Relaxed structures: CaMoO3

In CaMoO3, every Ca atom was replaced by Mg or Ba. Each began in the structure of CaMoO3, and the atoms and the lattice relaxed within its symmetry.

BaMoO3 (Cmcm), spin-polarized, relaxed in PBEsol (VASP):
{"group": "Cmcm", "cell": {"a": 3.276, "b": 10.816, "c": 7.71}, "sites": [["Ba", "4c", 0, 0.2474, 0.75], ["Mo", "4b", 0, 0.5, 0], ["O", "4c", 0, 0.465, 0.25], ["O", "8f", 0, 0.1155, 0.0387]]}
